Relaxed structures: GeO2

The crystal structure of GeO2 was changed from rutile to Pnnm or fluorite. The composition was held, and the atoms and the lattice relaxed within each structure's symmetry.

GeO2 (P42/mnm), started as rutile, relaxed in PBE (ABINIT):
{"group": "P4_2/mnm", "cell": {"a": 4.47, "c": 2.894}, "sites": [["Ge", "2a", 0, 0, 0], ["O", "4f", 0.1929, 0.8071, 0.5]]}

GeO2 (Fm-3m), unstable to distortion according to a learned potential, relaxed in PBE (ABINIT) (doubtful):
{"group": "Fm-3m", "cell": {"a": 4.82}, "sites": [["Ge", "4a", 0, 0, 0], ["O", "8c", 0.25, 0.25, 0.25]]}
